CuGeS3 (P21/m)

The starting structure is a calculated one from the Alexandria database (agm005782359).

Method
VASP relaxed the cell in r2SCAN+rVV10, with PBE PAW potentials (S, Cu, Ge_d), a 500 eV cutoff, Gaussian smearing of 0.1 eV.

Computing times, on virtual CPUs of a shared Intel Xeon server
Method | k-points | One run
r2SCAN+rVV10 (VASP) | 5×9×3 | not given
r2SCAN (VASP) | 5×9×3 | not given
MS0 (VASP) | 5×9×3 | not given
PBEsol+DMFT (w2dynamics) | 10×6×4 | 17 min on 8 CPUs
One run is the wall time to compute the 10-atom cell from scratch, at fixed geometry with those k-points, plus any analysis of its bands, orbitals and charges, which differs between methods. DMFT's k-points and times are for primitive cells, which can have fewer atoms, and one run covers its bands and all the iterations of its loop.

The formation energy's elemental references include the S8 molecule. The density of states is a broadened average over interpolated bands, and can be 20% or more from the value at the Fermi level itself.

Structure
The crystal is monoclinic (P21/m). Its primitive cell in fractional coordinates:
a, b, c = 6.526, 3.422, 9.292 Å; α, β, γ = 90°, 99.66°, 90°
S 0.0589 0.75 0.8427
S 0.9411 0.25 0.1573
S 0.6004 0.75 0.8468
S 0.3996 0.25 0.1532
S 0.7409 0.75 0.4599
S 0.2591 0.25 0.5401
Cu 0.1768 0.75 0.1747
Cu 0.8232 0.25 0.8253
Ge 0.2979 0.75 0.6954
Ge 0.7021 0.25 0.3046

Properties
Formation energy (eV/atom): r2SCAN+rVV10 gives −0.348
Volume per atom (Å³): r2SCAN+rVV10 gives 20.46
Density of states at E_F (states/eV per atom): r2SCAN+rVV10 gives 0.27

It has no band gap in r2SCAN+rVV10, and the states at the Fermi level are mainly S p and Cu d. The hybrid HSE06 in the program VASP has no result, as it failed a test of convergence. Dynamical mean-field theory (PBEsol+DMFT in w2dynamics; U = 9.4 eV and J = 0.98 eV on Cu d; a static U of 3 eV on S p) describes the paramagnet at 600 K. Such results depend on U and J, and some true Mott insulators stay metals. The paramagnet is a Fermi liquid. It has a mass enhancement of 1.0 and no large unscreened d moment.